Crystal record: Na2TaBr6 (Fm-3m)

Na2TaBr6 was built from K2TaCl6 (Fm-3m) by replacing Cl by Br, then replacing K by Na.

r2SCAN: meta-GGA DFT (VASP), gave the structure
PBEsol: plane-wave DFT (Quantum ESPRESSO), relaxed for itself
SevenNet-l3i5: machine-learned potential, relaxed for itself

Computing times, on virtual CPUs of a shared Intel Xeon server
Method | k-points | One run
r2SCAN (VASP) | 5×5×5 | not given
r2SCAN (GPAW) | 5×5×5 | 6.6 min on 4 CPUs
PBEsol (Quantum ESPRESSO) | 5×5×5 | not given
LAK (VASP) | 5×5×5 | not given
SevenNet-l3i5 | n/a | under 1 s on 1 CPU
One run is the wall time to compute the 9-atom cell from scratch, at fixed geometry with those k-points, plus any analysis of its bands, orbitals and charges, which differs between methods.

A machine-learned potential finds that this structure, once disturbed, distorts and gains at least 98 meV per atom. The formation energy's elemental references include the Br2 molecule. The density of states is a broadened average over interpolated bands, and can be 20% or more from the value at the Fermi level itself.

{"space_group": "Fm-3m (No. 225)", "abc_angstrom": [10.325, 10.325, 10.325], "angles": [90, 90, 90], "sites": [["Br", "24e", 0, 0, 0.2471], ["Na", "8c", 0.25, 0.25, 0.25], ["Ta", "4a", 0, 0, 0]]}

At 0 K, SevenNet-l3i5 finds it unstable, with imaginary vibration at the zone centre (down to 77i cm⁻¹).

Property | r2SCAN | PBEsol | SevenNet-l3i5
Formation energy (eV/atom) | −1.347 | −1.219 | −1.206
Volume per atom (Å³) | 30.57 | 29.27 | 31.73
Density of states at E_F (states/eV per atom) | 0.89 | 0.79 | n/a

It has no band gap in r2SCAN, and the states at the Fermi level are mainly Ta d.